Relaxed structures: AuIn2Sn2

The amount of Zn in AuIn2Sn2 was varied, by putting it in place of one Au atom in cells of 30 and 20 atoms. In each cell the atoms and the lattice relaxed.

AuIn2Sn2 (Aea2), relaxed in revTPSS (VASP):
{"group": "Aea2", "cell": {"a": 6.295, "b": 6.579, "c": 11.712}, "sites": [["Au", "4a", 0, 0, 0.9944], ["In", "8b", 0.1703, 0.1679, 0.3606], ["Sn", "8b", 0.1626, 0.3332, 0.1221]]}

Zn substituting for Au in AuIn2Sn2 (Aea2), 16.7% Zn, relaxed in PBEsol (VASP):
{"group": "C2", "cell": {"a": 14.352, "b": 11.807, "c": 9.067, "beta": 107.66}, "sites": [["Au", "2b", 0, 0.9939, 0.5], ["Au", "4c", 0.1661, 0.4937, 0.3317], ["Au", "4c", 0.1678, 0.4939, 0.8329], ["In", "4c", 0.0022, 0.361, 0.8303], ["In", "4c", 0.051, 0.8601, 0.779], ["In", "4c", 0.1135, 0.3602, 0.5536], ["In", "4c", 0.1659, 0.8617, 0.5059], ["In", "4c", 0.168, 0.8602, 0.1649], ["In", "4c", 0.2198, 0.3601, 0.1105], ["Sn", "4c", 0.0008, 0.6212, 0.6667], ["Sn", "4c", 0.0563, 0.1228, 0.2759], ["Sn", "4c", 0.1109, 0.6232, 0.0548], ["Sn", "4c", 0.1656, 0.1219, 0.0011], ["Sn", "4c", 0.1665, 0.1223, 0.6667], ["Sn", "4c", 0.222, 0.6238, 0.6089], ["Zn", "2a", 0, 0.9931, 0]]}

Zn substituting for Au in AuIn2Sn2 (Aea2), 25% Zn, relaxed in PBEsol (VASP):
{"group": "C2", "cell": {"a": 14.381, "b": 11.747, "c": 6.455, "beta": 116.55}, "sites": [["Au", "2b", 0, 0.4939, 0.5], ["Au", "4c", 0.2491, 0.9937, 0.7494], ["In", "4c", 0.0863, 0.3617, 0.9209], ["In", "4c", 0.087, 0.8602, 0.4163], ["In", "4c", 0.1611, 0.8604, 0.9907], ["In", "4c", 0.1649, 0.3612, 0.4999], ["Sn", "4c", 0.0825, 0.1235, 0.7501], ["Sn", "4c", 0.0835, 0.6219, 0.2472], ["Sn", "4c", 0.1637, 0.1228, 0.332], ["Sn", "4c", 0.1687, 0.6208, 0.83], ["Zn", "2a", 0, 0.9932, 0]]}

Zn substituting for Au in AuIn2Sn2 (Aea2), 25% Zn, relaxed in revTPSS (VASP):
{"group": "C2", "cell": {"a": 14.527, "b": 11.384, "c": 6.537, "beta": 116.7}, "sites": [["Au", "2b", 0, 0.495, 0.5], ["Au", "4c", 0.2499, 0.9948, 0.7497], ["In", "4c", 0.0842, 0.3625, 0.9232], ["In", "4c", 0.0847, 0.8621, 0.421], ["In", "4c", 0.1634, 0.8624, 0.9987], ["In", "4c", 0.1667, 0.3622, 0.5073], ["Sn", "4c", 0.0816, 0.1206, 0.7461], ["Sn", "4c", 0.0827, 0.6205, 0.2444], ["Sn", "4c", 0.1643, 0.1207, 0.329], ["Sn", "4c", 0.1696, 0.6196, 0.8283], ["Zn", "2a", 0, 0.9935, 0]]}
